Ca2AlNbO6 (Pmm2)

Ca2AlNbO6 was derived from Pb2AlNbO6 (Pmm2; itself made from PbTiO3 by substitution) by replacing Pb by Ca.

We optimised the atoms and lattice with plane-wave r2SCAN in VASP, keeping the symmetry. We then ran the hybrid HSE06@PBE (GPAW) on the result. For comparison we relaxed it with PBEsol (GPAW).

Computing times, on virtual CPUs of a shared Intel Xeon server
Method | k-points | One run
r2SCAN (VASP) | 7×3×6 | not given
PBEsol (GPAW) | 7×3×6 | 5.3 min on 2 CPUs
mBJ (VASP) | 7×3×6 | not given
HSE06@PBE (GPAW) | 4×2×4 | 7.1 min on 2 CPUs
One run is the wall time to compute the 10-atom cell from scratch, at fixed geometry with those k-points, plus any analysis of its bands, orbitals and charges, which differs between methods.

A machine-learned potential finds that this structure, once disturbed, distorts and gains at least 60 meV per atom.

{"space_group": "Pmm2 (No. 25)", "abc_angstrom": [3.838, 7.693, 3.901], "angles": [90, 90, 90], "sites": [["O", "2h", 0.5, 0.2539, 0.4658], ["O", "1a", 0, 0, 0.5352], ["O", "1c", 0.5, 0, 0.9814], ["O", "1b", 0, 0.5, 0.4499], ["O", "1d", 0.5, 0.5, 0.9533], ["Al", "1d", 0.5, 0.5, 0.4466], ["Nb", "1c", 0.5, 0, 0.461], ["Ca", "2g", 0, 0.2935, 0.9303]]}

Nb has 6 O at 1.87 to 2.03 Å.

Property | r2SCAN | HSE06@PBE | PBEsol
Band gap (eV) | 2.44 | 4.07 | 2.34
Formation energy (eV/atom) | −3.249 | n/a | −3.007
Volume per atom (Å³) | 11.52 | n/a | 11.46
Harmonic-mean electron mass (m_e) | n/a | n/a | 0.629

In r2SCAN the gap is indirect; the valence edge is mainly O p; the conduction edge is mainly Nb d.

A sample of this composition has been made, with a cell that fits P21/c (Barnes et al., 2006).

At 0 K, the machine-learned potential MACE-MPA-0 finds it unstable, with imaginary vibration in a supercell of 40 atoms (down to 206i cm⁻¹).